Crystal record: TiCuSb (I4/mmm)

The starting structure is a calculated one from the Alexandria database (agm002027426).

Structure relaxed by r2SCAN in our DFT code. Also run on that structure: the hybrid HSE06 (our DFT code). Relaxed separately: PBEsol (our DFT code) and the machine-learned potential PET-OMAD-S.

Computing times, on virtual CPUs of a shared AMD EPYC server
Method | k-points | One run
r2SCAN (our DFT code) | 10×10×10 | 55 s on 1 CPU
r2SCAN (VASP) | 10×10×10 | not given
PBEsol (our DFT code) | 10×10×10 | 37 s on 1 CPU
r2SCAN+SOC (our DFT code) | 10×10×10 | 1.8 min on 2 CPUs
HSE06 (our DFT code) | 10×10×10 | 52 s on 16 CPUs
PET-OMAD-S | n/a | under 1 s on 1 CPU
PBEsol+DMFT (w2dynamics) | 10×10×10 | not given
One run is the wall time to compute the 6-atom cell from scratch, at fixed geometry with those k-points, plus any analysis of its bands, orbitals and charges, which differs between methods. DMFT's k-points and times are for primitive cells, which can have fewer atoms, and one run covers its bands and all the iterations of its loop.

HSE06 tends to make a metal's bands too wide and its moments too large, so a GGA is often nearer to measurement. The density of states is a broadened average over interpolated bands, and can be 20% or more from the value at the Fermi level itself.

The crystal is tetragonal (I4/mmm). Its primitive cell in extended XYZ format, in Å:
6
Lattice="3.918 0 0 0 3.918 0 -1.959 -1.959 6.7399" pbc="T T T"
Ti 0 0 2.124
Ti 1.959 1.959 4.616
Cu 0 1.959 0
Cu 1.959 0 0
Sb 0 0 4.855
Sb 1.959 1.959 1.885

Property | Method and value
Formation energy (eV/atom) | r2SCAN gives −0.272, PBEsol gives −0.281, PET-OMAD-S gives −0.288
Volume per atom (Å³) | r2SCAN gives 17.24, PBEsol gives 16.80, PET-OMAD-S gives 16.73
Bulk modulus (GPa) | PBEsol gives 122, PET-OMAD-S gives 115
Density of states at E_F (states/eV per atom) | r2SCAN gives 0.53, HSE06 gives 0.40, PBEsol gives 0.55
Shear modulus (GPa) | PBEsol gives 51, PET-OMAD-S gives 54
Debye temperature from elasticity (K) | PBEsol gives 334, PET-OMAD-S gives 343
Highest phonon at Γ (cm⁻¹) | PBEsol gives 271, PET-OMAD-S gives 265

It has no band gap in r2SCAN, and the states at the Fermi level are mainly Ti d. It has none in HSE06 either. Dynamical mean-field theory (PBEsol+DMFT in w2dynamics; U = 3.7 eV and J = 0.57 eV on Ti d; a static U of 2 eV on Sb p) describes the paramagnet at 600 K. Such results depend on U and J, and some true Mott insulators stay metals. The paramagnet is a Fermi liquid. It has a mass enhancement of 1.2 and no large unscreened d moment.

At 0 K, PBEsol finds no imaginary vibration at the zone centre.